Relaxed structures: In2CS

Films of In2CS with (11-20) faces were cut to different thicknesses. Each has the bulk's composition, and bare surfaces. Indices refer to the conventional cell of the ordered crystal (R3m). The in-plane lattice was held at the bulk's, and all atoms relaxed.

The (11-20) surface of In2CS (R3m), 5.8 Å film, relaxed in PBE:
12
Lattice="7.0772 -0.0012 0 -2.092 6.3294 0 0 0 16.8489" pbc="T T F"
C 6.012 0.847 6.333
S 1.208 3.947 6.352
In 1.973 6.324 6.54
In 5.811 2.951 6.838
In 6.739 0.029 8.424
S 2.248 0.802 8.424
In 2.635 3.313 8.424
C 4.728 4.102 8.424
In 5.811 2.951 10.011
In 1.973 6.324 10.309
C 6.012 0.847 10.516
S 1.208 3.947 10.497

The (11-20) surface of In2CS (R3m), 7.7 Å film, relaxed in PBE:
16
Lattice="7.0772 -0.0012 0 -2.092 6.3294 0 0 0 18.7733" pbc="T T F"
S 1.233 3.936 6.335
C 6.033 0.841 6.377
In 1.997 6.311 6.546
In 5.859 2.92 6.971
In 2.716 3.314 8.323
S 2.268 0.795 8.374
In 4.616 6.292 8.381
C 4.788 4.066 8.469
C 5.834 0.901 10.305
In 3.762 0.15 10.45
In 5.662 3.128 10.392
S 1.222 3.96 10.399
In 4.813 6.085 11.802
In 3.043 3.146 12.228
S 2.279 0.772 12.439
C 4.987 4.006 12.397

The (11-20) surface of In2CS (R3m), 9.6 Å film, relaxed in PBE:
20
Lattice="7.0772 -0.0012 0 -2.092 6.3294 0 0 0 20.6977" pbc="T T F"
S 1.241 3.929 6.304
C 6.087 0.825 6.393
In 2.058 6.289 6.506
In 5.879 2.897 6.98
S 2.287 0.781 8.335
In 2.715 3.298 8.288
C 4.778 4.061 8.454
In 4.632 6.296 8.454
In 3.813 0.17 10.349
C 5.897 0.872 10.349
In 5.569 3.102 10.349
S 1.233 3.965 10.349
C 4.778 4.061 12.244
In 4.632 6.296 12.244
S 2.287 0.781 12.363
In 2.715 3.298 12.41
In 5.879 2.897 13.717
In 2.058 6.289 14.191
C 6.087 0.825 14.305
S 1.241 3.929 14.394

The (11-20) surface of In2CS (R3m), 11.5 Å film, relaxed in PBE:
24
Lattice="7.0772 -0.0012 0 -2.092 6.3294 0 0 0 22.6221" pbc="T T F"
S 1.265 3.924 6.288
C 6.111 0.82 6.415
In 2.083 6.281 6.496
In 5.907 2.896 6.995
S 2.287 0.777 8.308
In 2.751 3.289 8.262
C 4.808 4.045 8.476
In 4.644 6.275 8.466
In 3.801 0.162 10.312
C 5.876 0.864 10.346
S 1.235 3.956 10.312
In 5.589 3.096 10.406
In 4.543 6.261 12.217
S 2.281 0.792 12.31
In 2.755 3.327 12.311
C 4.83 4.029 12.277
C 5.854 0.88 14.146
In 5.69 3.11 14.156
S 1.241 3.941 14.314
In 3.797 0.124 14.36
In 4.861 6.061 15.627
In 3.129 3.116 16.126
C 5.065 3.984 16.207
S 2.311 0.76 16.334
